Relaxed structures: AgNCO

The amount of In in AgNCO was varied, by putting it in place of one Ag atom in cells of 48 and 24 atoms. In each cell the atoms and the lattice relaxed.

AgNCO (R-3), relaxed in HSE03:
{"group": "R-3", "cell": {"a": 16.13, "c": 5.759}, "sites": [["Ag", "18f", 0.0544, 0.8536, 0.0095], ["C", "18f", 0.0527, 0.2137, 0.2544], ["N", "18f", 0.0584, 0.245, 0.4406], ["O", "18f", 0.0556, 0.4534, 0.3009]]}

In substituting for Ag in AgNCO (R-3), 8.33% In, relaxed in HSE06:
48
Lattice="8.1252 -4.747 4.0139 -8.234 -4.9655 3.9744 -0.1352 -9.4485 -3.6789" pbc="T T T"
C 2.742 -10.869 -1.733
N -1.059 -5.972 -1.261
N -2.695 -12.114 -1.109
N 3.323 -10.673 -0.748
N 2.472 -7.027 -0.465
N -3.605 -8.808 -0.352
N 0.84 -13.093 -0.234
O -1.179 -5.539 -0.132
O -3.02 -12.468 0.02
Ag -0.845 -2.892 -0.015
In -5.317 -13.508 0.25
Ag 5.88 -12.211 0.317
O 3.938 -10.497 0.309
C 2.106 -7.312 0.608
C -3.165 -8.936 0.725
C 0.795 -12.61 0.831
C -2.26 -2.33 1.494
C 7.176 -11.135 1.666
O -4.165 -5.629 1.817
O -1.648 -14.954 1.877
O 5.321 -7.735 1.899
Ag -2.138 -7.607 2.049
Ag 2.786 -8.74 2.111
Ag 0.652 -6.732 2.074
Ag -0.796 -12.404 2.262
Ag 2.013 -11.574 2.26
Ag -2.921 -10.411 2.282
O 1.021 -4.134 2.337
C 1.532 -16.174 2.368
O -5.376 -11.695 2.389
O 4.066 -13.423 2.545
C 5.122 -4.077 2.55
C -7.375 -7.937 2.623
C -0.979 -6.516 3.466
C -2.276 -11.896 3.719
C 2.987 -10.253 3.653
Ag 0.275 -16.047 4.005
O 2.88 -6.58 3.986
Ag 5.215 -5.605 4.056
O -3.942 -8.876 4.295
Ag -6.296 -7.241 4.285
O 1.021 -13.394 4.379
N -1.239 -6.017 4.492
N 3.463 -10.316 4.718
N -2.589 -12.292 4.773
N 2.267 -6.656 5.055
N -3.514 -8.964 5.429
N 0.884 -13.027 5.527

In substituting for Ag in AgNCO (R-3), 8.33% In, relaxed in PBEsol:
48
Lattice="7.9675 -4.4807 4.0141 -8.0551 -4.7285 3.8934 -0.1732 -8.93 -3.611" pbc="T T T"
C 2.707 -10.179 -1.564
N -0.969 -5.646 -1.22
N -2.802 -11.513 -1.045
N 3.367 -9.962 -0.615
N 2.401 -6.704 -0.492
N -3.644 -8.375 -0.409
N 0.767 -12.409 -0.225
O -1.106 -5.245 -0.076
O -3.206 -11.881 0.057
Ag -0.723 -2.667 0.137
In -5.527 -12.831 0.177
Ag 5.87 -11.535 0.312
O 4.049 -9.769 0.398
C 2.019 -6.971 0.597
C -3.191 -8.509 0.68
C 0.728 -11.956 0.871
C -2.24 -2.223 1.507
C 7.117 -10.522 1.681
O -4.033 -5.349 1.831
O -1.702 -14.188 1.926
Ag -2.138 -7.272 2.001
O 5.139 -7.328 1.997
Ag 0.55 -6.468 2
Ag 2.684 -8.283 2.137
Ag -2.919 -9.936 2.213
C 1.466 -15.183 2.261
Ag -0.801 -11.755 2.293
O -5.25 -11.153 2.275
Ag 1.892 -10.973 2.311
O 0.986 -3.93 2.255
O 3.859 -12.723 2.485
C 5.067 -3.829 2.525
C -7.158 -7.46 2.678
C -0.994 -6.229 3.404
C -2.275 -11.299 3.699
C 2.911 -9.728 3.663
O 2.911 -6.165 3.822
Ag 0.345 -15.168 3.95
Ag 5.201 -5.287 4.037
O -3.95 -8.398 4.218
Ag -6.092 -6.734 4.291
O 1.128 -12.679 4.425
N -1.255 -5.746 4.457
N 3.415 -9.786 4.734
N -2.592 -11.675 4.779
N 2.27 -6.215 4.88
N -3.456 -8.482 5.332
N 0.968 -12.299 5.571

In substituting for Ag in AgNCO (R-3), 8.33% In, relaxed in r2SCAN:
48
Lattice="7.7799 -4.6046 3.9399 -7.7924 -4.6863 3.8695 -0.0612 -9.1073 -3.681" pbc="T T T"
C 2.844 -10.382 -1.688
N -0.916 -5.728 -1.161
N -2.638 -11.703 -1.084
N 3.417 -10.162 -0.695
N -3.384 -8.443 -0.555
N 2.345 -6.874 -0.61
N 0.868 -12.622 -0.432
O -3.068 -12.046 0.026
O -1.087 -5.328 -0.013
In -5.35 -12.985 0.055
Ag -0.662 -2.821 0.137
Ag 5.814 -11.8 0.253
O 4.023 -9.985 0.375
C -3.007 -8.623 0.545
C 1.982 -7.102 0.484
C 0.848 -12.161 0.65
C -2.169 -2.263 1.548
C 7.018 -10.717 1.678
O -1.544 -14.389 1.905
O -3.882 -5.458 1.88
O 5.096 -7.476 1.983
Ag -2.113 -7.358 2.024
Ag 0.57 -6.505 1.974
C 1.625 -15.289 2.138
O -5.051 -11.313 2.115
Ag 2.041 -11.159 2.123
Ag -2.745 -10.109 2.077
Ag 2.68 -8.396 2.087
O 0.957 -3.98 2.114
O 3.999 -12.861 2.238
Ag -0.655 -12.006 2.167
C 5.038 -3.935 2.408
C -6.86 -7.521 2.545
C -0.961 -6.285 3.467
C -2.093 -11.456 3.637
C 2.936 -9.886 3.618
O 2.812 -6.204 3.685
Ag 0.51 -15.258 3.878
Ag 5.156 -5.444 3.927
O -3.718 -8.471 4.079
O 1.209 -12.809 4.201
Ag -5.744 -6.78 4.164
N -1.218 -5.79 4.503
N -2.385 -11.804 4.721
N 3.406 -9.978 4.691
N 2.239 -6.204 4.791
N -3.22 -8.553 5.2
N 1.063 -12.447 5.363

In substituting for Ag in AgNCO (R-3), 8.33% In, relaxed in HSE03:
48
Lattice="8.1307 -4.7512 4.0157 -8.237 -4.9665 3.9748 -0.1337 -9.4529 -3.6791" pbc="T T T"
C 2.747 -10.87 -1.735
N -1.059 -5.975 -1.261
N -2.691 -12.12 -1.112
N 3.33 -10.674 -0.749
N 2.471 -7.033 -0.464
N -3.609 -8.812 -0.349
N 0.846 -13.1 -0.232
O -1.18 -5.541 -0.134
O -3.016 -12.476 0.017
Ag -0.842 -2.886 -0.015
In -5.318 -13.515 0.25
Ag 5.888 -12.219 0.319
O 3.946 -10.499 0.307
C 2.106 -7.318 0.61
C -3.169 -8.939 0.728
C 0.798 -12.617 0.834
C -2.26 -2.33 1.491
C 7.183 -11.144 1.667
O -4.167 -5.629 1.814
O -1.644 -14.963 1.878
O 5.325 -7.74 1.895
Ag 2.785 -8.746 2.111
Ag -2.139 -7.611 2.05
Ag 0.651 -6.738 2.075
Ag -0.795 -12.408 2.26
Ag 2.014 -11.58 2.262
Ag -2.92 -10.415 2.282
O 1.028 -4.136 2.339
C 1.539 -16.187 2.374
O -5.382 -11.701 2.39
O 4.066 -13.433 2.549
C -7.375 -7.938 2.626
C 5.124 -4.079 2.555
C -0.978 -6.519 3.465
C -2.276 -11.9 3.716
C 2.99 -10.259 3.651
Ag 0.282 -16.062 4.009
O 2.884 -6.587 3.99
Ag 5.222 -5.608 4.059
O -3.944 -8.88 4.3
Ag -6.296 -7.238 4.285
O 1.029 -13.403 4.385
N -1.238 -6.02 4.492
N 3.466 -10.321 4.717
N -2.589 -12.298 4.771
N 2.271 -6.663 5.06
N -3.516 -8.967 5.434
N 0.892 -13.034 5.531

In substituting for Ag in AgNCO (R-3), 16.7% In, relaxed in HSE06:
24
Lattice="0.0919 -0.3107 5.822 8.5073 4.8683 1.8198 0.0264 9.9493 -2.4355" pbc="T T T"
Ag 0.433 3.234 -0.542
C 3.254 8.399 -0.399
O 0.978 5.887 -0.025
N 3.849 8.593 0.578
C 6.285 12.433 0.972
N 1.034 6.286 1.115
O 4.482 8.781 1.627
Ag 6.355 6.852 1.733
O 3.346 2.682 1.814
Ag 5.632 3.958 1.928
N 5.888 12.04 1.995
C 1.087 6.674 2.218
N 2.57 2.709 2.784
C 7.622 8.096 2.934
O 5.47 11.646 3.079
In 3.208 10.565 3.3
C 1.843 2.73 3.689
Ag 2.302 7.36 3.79
O 4.626 5.373 4.022
N 7.45 8.592 3.981
N 5.07 5.267 5.144
O 7.271 9.095 5.068
Ag 7.953 11.669 5.442
C 5.498 5.163 6.229

In substituting for Ag in AgNCO (R-3), 16.7% In, relaxed in PBEsol:
24
Lattice="0.079 -0.2651 5.8154 8.1306 4.6599 1.8337 0.0735 9.4169 -2.3772" pbc="T T T"
Ag 0.529 2.988 -0.438
C 3.135 8.03 -0.318
O 1.079 5.514 0.031
N 3.722 8.226 0.68
C 6.016 11.792 1
N 1.101 5.926 1.173
O 3.137 2.643 1.714
Ag 6.159 6.464 1.742
O 4.336 8.408 1.745
Ag 5.399 3.756 1.859
N 5.595 11.422 2.043
C 1.123 6.331 2.29
N 2.437 2.645 2.744
C 7.356 7.633 3.01
O 5.164 11.06 3.134
In 2.885 10.004 3.349
C 1.769 2.647 3.71
Ag 2.274 7.087 3.826
O 4.374 5.216 3.958
N 7.138 8.136 4.065
N 4.824 5.092 5.083
O 6.906 8.632 5.149
Ag 7.683 11.119 5.532
C 5.257 4.967 6.182

In substituting for Ag in AgNCO (R-3), 16.7% In, relaxed in r2SCAN:
24
Lattice="0.0665 -0.2135 5.7901 7.7723 4.6677 1.8548 -0.066 9.6183 -2.2724" pbc="T T T"
Ag 0.394 3.188 -0.364
C 3.034 8.175 -0.28
O 0.953 5.642 -0.03
N 3.485 8.34 0.783
N 0.995 6.048 1.124
C 5.647 11.952 1.143
O 2.913 2.692 1.676
Ag 5.222 3.702 1.815
Ag 5.749 6.514 1.904
O 3.98 8.475 1.922
C 1.045 6.431 2.236
N 5.205 11.609 2.175
N 2.254 2.748 2.738
C 6.889 7.813 3.177
O 4.751 11.275 3.276
In 2.49 10.284 3.477
C 1.634 2.812 3.724
Ag 2.275 7.238 3.746
O 4.238 5.332 3.897
N 6.667 8.32 4.216
N 4.655 5.188 5.041
O 6.44 8.829 5.304
Ag 7.31 11.216 5.629
C 5.049 5.047 6.142

In substituting for Ag in AgNCO (R-3), 16.7% In, relaxed in HSE03:
24
Lattice="0.091 -0.3103 5.8231 8.5182 4.8791 1.8195 0.0385 9.9504 -2.4354" pbc="T T T"
Ag 0.442 3.227 -0.539
C 3.26 8.408 -0.399
O 0.998 5.882 -0.019
N 3.861 8.607 0.575
C 6.302 12.443 0.97
N 1.048 6.283 1.12
O 4.498 8.8 1.619
Ag 6.372 6.859 1.729
O 3.348 2.689 1.814
Ag 5.637 3.967 1.929
N 5.905 12.049 1.994
C 1.096 6.675 2.223
N 2.575 2.712 2.786
C 7.638 8.101 2.932
O 5.487 11.655 3.076
In 3.223 10.566 3.3
C 1.85 2.729 3.693
Ag 2.306 7.363 3.796
O 4.625 5.38 4.027
N 7.466 8.599 3.978
N 5.072 5.276 5.148
O 7.287 9.103 5.064
Ag 7.97 11.684 5.441
C 5.504 5.174 6.233
